Relaxed structures: Ta2Mo3C2N3

In Ta2Mo3C2N3, one Mo atom in 12 (site 1 of 3) was replaced by Cr or Nb. All runs used one cell of 40 atoms, in which the atoms and the lattice relaxed.

Ta2Mo3C2N3 (P3m1), relaxed in HSE06:
{"group": "P3m1", "cell": {"a": 2.906, "c": 14.134}, "sites": [["C", "1a", 0, 0, 0.1073], ["C", "1a", 0, 0, 0.7035], ["Mo", "1b", "1/3", "2/3", 0.2016], ["Mo", "1b", "1/3", "2/3", 0.398], ["Mo", "1b", "1/3", "2/3", 0.7989], ["N", "1a", 0, 0, 0.3014], ["N", "1a", 0, 0, 0.4932], ["N", "1a", 0, 0, 0.8967], ["Ta", "1b", "1/3", "2/3", 0.0009], ["Ta", "1b", "1/3", "2/3", 0.5987]]}

Ta2Mo3C2N3 (P3m1), relaxed in HISS:
{"group": "P3m1", "cell": {"a": 2.895, "c": 14.091}, "sites": [["C", "1a", 0, 0, 0.1075], ["C", "1a", 0, 0, 0.7036], ["Mo", "1b", "1/3", "2/3", 0.2015], ["Mo", "1b", "1/3", "2/3", 0.3979], ["Mo", "1b", "1/3", "2/3", 0.7988], ["N", "1a", 0, 0, 0.3013], ["N", "1a", 0, 0, 0.493], ["N", "1a", 0, 0, 0.8965], ["Ta", "1b", "1/3", "2/3", 0.001], ["Ta", "1b", "1/3", "2/3", 0.5988]]}

Cr substituting for Mo (site 1 of 3) in Ta2Mo3C2N3 (P3m1), 1 in 12, relaxed in r2SCAN:
{"group": "P3m1", "cell": {"a": 5.827, "c": 14.17}, "sites": [["C", "1b", "1/3", "2/3", 0.107], ["C", "1b", "1/3", "2/3", 0.7031], ["C", "3d", 0.3289, 0.1644, 0.1084], ["C", "3d", 0.3332, 0.1666, 0.703], ["Cr", "1a", 0, 0, 0.1997], ["Mo", "1a", 0, 0, 0.3953], ["Mo", "1a", 0, 0, 0.7992], ["Mo", "3d", 0.0001, 0.5001, 0.2012], ["Mo", "3d", 0.5, 0, 0.7992], ["Mo", "3d", 0.5009, 0.0019, 0.3973], ["N", "1b", "1/3", "2/3", 0.3008], ["N", "1b", "1/3", "2/3", 0.4936], ["N", "1b", "1/3", "2/3", 0.8978], ["N", "3d", 0.3292, 0.1646, 0.3], ["N", "3d", 0.3328, 0.1664, 0.4931], ["N", "3d", 0.3329, 0.1664, 0.898], ["Ta", "1a", 0, 0, 0.0028], ["Ta", "1a", 0, 0, 0.5985], ["Ta", "3d", 0.0001, 0.5001, 0.5986], ["Ta", "3d", 0.5, 0, 0.0019]]}

Cr substituting for Mo (site 1 of 3) in Ta2Mo3C2N3 (P3m1), 1 in 12, relaxed in PBEsol:
{"group": "P3m1", "cell": {"a": 5.794, "c": 14.101}, "sites": [["C", "1b", "1/3", "2/3", 0.107], ["C", "1b", "1/3", "2/3", 0.7032], ["C", "3d", 0.3284, 0.1642, 0.1085], ["C", "3d", 0.3332, 0.1666, 0.7031], ["Cr", "1a", 0, 0, 0.2003], ["Mo", "1a", 0, 0, 0.3952], ["Mo", "1a", 0, 0, 0.7995], ["Mo", "3d", 0, 0.5, 0.7994], ["Mo", "3d", 0.0001, 0.5001, 0.2017], ["Mo", "3d", 0.5009, 0.0018, 0.3972], ["N", "1b", "1/3", "2/3", 0.3006], ["N", "1b", "1/3", "2/3", 0.4936], ["N", "1b", "1/3", "2/3", 0.8978], ["N", "3d", 0.3289, 0.1644, 0.2997], ["N", "3d", 0.3329, 0.1665, 0.898], ["N", "3d", 0.3329, 0.1665, 0.4931], ["Ta", "1a", 0, 0, 0.0026], ["Ta", "1a", 0, 0, 0.5981], ["Ta", "3d", 0.0001, 0.5, 0.5983], ["Ta", "3d", 0.5, 0, 0.0019]]}

Cr substituting for Mo (site 1 of 3) in Ta2Mo3C2N3 (P3m1), 1 in 12, relaxed in HSE06:
{"group": "P3m1", "cell": {"a": 5.794, "c": 14.091}, "sites": [["C", "1b", "1/3", "2/3", 0.1078], ["C", "1b", "1/3", "2/3", 0.7036], ["C", "3d", 0.3287, 0.1644, 0.1095], ["C", "3d", 0.3332, 0.1666, 0.7035], ["Cr", "1a", 0, 0, 0.2005], ["Mo", "1a", 0, 0, 0.3951], ["Mo", "1a", 0, 0, 0.7994], ["Mo", "3d", 0.0001, 0.5001, 0.2017], ["Mo", "3d", 0.5, 0, 0.7993], ["Mo", "3d", 0.501, 0.0019, 0.397], ["N", "1b", "1/3", "2/3", 0.3005], ["N", "1b", "1/3", "2/3", 0.4926], ["N", "1b", "1/3", "2/3", 0.8972], ["N", "3d", 0.3289, 0.1644, 0.2999], ["N", "3d", 0.3324, 0.1662, 0.4921], ["N", "3d", 0.3328, 0.1664, 0.8974], ["Ta", "1a", 0, 0, 0.003], ["Ta", "1a", 0, 0, 0.5983], ["Ta", "3d", 0.0001, 0.5001, 0.5983], ["Ta", "3d", 0.5, 0, 0.0019]]}

Cr substituting for Mo (site 1 of 3) in Ta2Mo3C2N3 (P3m1), 1 in 12, relaxed in HISS:
{"group": "P3m1", "cell": {"a": 5.773, "c": 14.045}, "sites": [["C", "1b", "1/3", "2/3", 0.108], ["C", "1b", "1/3", "2/3", 0.7037], ["C", "3d", 0.3293, 0.1647, 0.1097], ["C", "3d", 0.3332, 0.1666, 0.7038], ["Cr", "1a", 0, 0, 0.2006], ["Mo", "1a", 0, 0, 0.395], ["Mo", "1a", 0, 0, 0.7993], ["Mo", "3d", 0, 0.5, 0.2015], ["Mo", "3d", 0.5, 0, 0.7992], ["Mo", "3d", 0.5009, 0.0019, 0.397], ["N", "1b", "1/3", "2/3", 0.3004], ["N", "1b", "1/3", "2/3", 0.4924], ["N", "1b", "1/3", "2/3", 0.897], ["N", "3d", 0.3292, 0.1646, 0.2999], ["N", "3d", 0.3322, 0.1661, 0.492], ["N", "3d", 0.3327, 0.1664, 0.8973], ["Ta", "1a", 0, 0, 0.0035], ["Ta", "1a", 0, 0, 0.5984], ["Ta", "3d", 0.0001, 0.5001, 0.5984], ["Ta", "3d", 0.5, 0.0001, 0.002]]}

Nb substituting for Mo (site 1 of 3) in Ta2Mo3C2N3 (P3m1), 1 in 12, relaxed in r2SCAN:
{"group": "P3m1", "cell": {"a": 5.85, "c": 14.245}, "sites": [["C", "1b", "1/3", "2/3", 0.1061], ["C", "1b", "1/3", "2/3", 0.703], ["C", "3d", 0.3333, 0.1666, 0.7031], ["C", "3d", 0.3361, 0.168, 0.1044], ["Mo", "1a", 0, 0, 0.3993], ["Mo", "1a", 0, 0, 0.7988], ["Mo", "3d", 0.0001, 0.5, 0.7987], ["Mo", "3d", 0.0005, 0.5002, 0.2007], ["Mo", "3d", 0.0007, 0.5004, 0.3987], ["N", "1b", "1/3", "2/3", 0.301], ["N", "1b", "1/3", "2/3", 0.4945], ["N", "1b", "1/3", "2/3", 0.8961], ["N", "3d", 0.3339, 0.167, 0.8963], ["N", "3d", 0.3339, 0.167, 0.4952], ["N", "3d", 0.3349, 0.1674, 0.3032], ["Nb", "1a", 0, 0, 0.2011], ["Ta", "1a", 0, 0, 0.0003], ["Ta", "1a", 0, 0, 0.5994], ["Ta", "3d", 0.5, 0.0001, 0.5994], ["Ta", "3d", 0.5004, 0.0009, 0.0005]]}

Nb substituting for Mo (site 1 of 3) in Ta2Mo3C2N3 (P3m1), 1 in 12, relaxed in PBEsol:
{"group": "P3m1", "cell": {"a": 5.818, "c": 14.169}, "sites": [["C", "1b", "1/3", "2/3", 0.1061], ["C", "1b", "1/3", "2/3", 0.703], ["C", "3d", 0.3333, 0.1666, 0.7031], ["C", "3d", 0.3364, 0.1682, 0.1045], ["Mo", "1a", 0, 0, 0.3992], ["Mo", "1a", 0, 0, 0.799], ["Mo", "3d", 0, 0.5, 0.7989], ["Mo", "3d", 0.0002, 0.5001, 0.2012], ["Mo", "3d", 0.0006, 0.5003, 0.3986], ["N", "1b", "1/3", "2/3", 0.3008], ["N", "1b", "1/3", "2/3", 0.4945], ["N", "1b", "1/3", "2/3", 0.8962], ["N", "3d", 0.3339, 0.1669, 0.4952], ["N", "3d", 0.3339, 0.167, 0.8964], ["N", "3d", 0.3349, 0.1675, 0.3028], ["Nb", "1a", 0, 0, 0.2016], ["Ta", "1a", 0, 0, 0.0004], ["Ta", "1a", 0, 0, 0.5991], ["Ta", "3d", 0.5, 0.0001, 0.599], ["Ta", "3d", 0.5004, 0.0008, 0.0004]]}

Nb substituting for Mo (site 1 of 3) in Ta2Mo3C2N3 (P3m1), 1 in 12, relaxed in HSE06:
{"group": "P3m1", "cell": {"a": 5.816, "c": 14.174}, "sites": [["C", "1b", "1/3", "2/3", 0.1071], ["C", "1b", "1/3", "2/3", 0.7036], ["C", "3d", 0.3333, 0.1666, 0.7037], ["C", "3d", 0.3363, 0.1681, 0.1052], ["Mo", "1a", 0, 0, 0.3992], ["Mo", "1a", 0, 0, 0.7989], ["Mo", "3d", 0.0001, 0.5, 0.7988], ["Mo", "3d", 0.0005, 0.5003, 0.2011], ["Mo", "3d", 0.0008, 0.5004, 0.3985], ["N", "1b", "1/3", "2/3", 0.3008], ["N", "1b", "1/3", "2/3", 0.4937], ["N", "1b", "1/3", "2/3", 0.8955], ["N", "3d", 0.334, 0.167, 0.8956], ["N", "3d", 0.3341, 0.167, 0.4944], ["N", "3d", 0.3351, 0.1675, 0.303], ["Nb", "1a", 0, 0, 0.2013], ["Ta", "1a", 0, 0, 0.0004], ["Ta", "1a", 0, 0, 0.5992], ["Ta", "3d", 0.5, 0.0001, 0.5992], ["Ta", "3d", 0.5004, 0.0009, 0.0006]]}

Nb substituting for Mo (site 1 of 3) in Ta2Mo3C2N3 (P3m1), 1 in 12, relaxed in HISS:
{"group": "P3m1", "cell": {"a": 5.796, "c": 14.127}, "sites": [["C", "1b", "1/3", "2/3", 0.1074], ["C", "1b", "1/3", "2/3", 0.7039], ["C", "3d", 0.3333, 0.1666, 0.7039], ["C", "3d", 0.3362, 0.1681, 0.1053], ["Mo", "1a", 0, 0, 0.3991], ["Mo", "1a", 0, 0, 0.7988], ["Mo", "3d", 0.0001, 0.5, 0.7987], ["Mo", "3d", 0.0007, 0.5003, 0.201], ["Mo", "3d", 0.0011, 0.5005, 0.3984], ["N", "1b", "1/3", "2/3", 0.3009], ["N", "1b", "1/3", "2/3", 0.4935], ["N", "1b", "1/3", "2/3", 0.8953], ["N", "3d", 0.334, 0.167, 0.8954], ["N", "3d", 0.3343, 0.1671, 0.4942], ["N", "3d", 0.3354, 0.1677, 0.3032], ["Nb", "1a", 0, 0, 0.2012], ["Ta", "1a", 0, 0, 0.0005], ["Ta", "1a", 0, 0, 0.5992], ["Ta", "3d", 0.5, 0.0001, 0.5992], ["Ta", "3d", 0.5004, 0.0009, 0.0007]]}
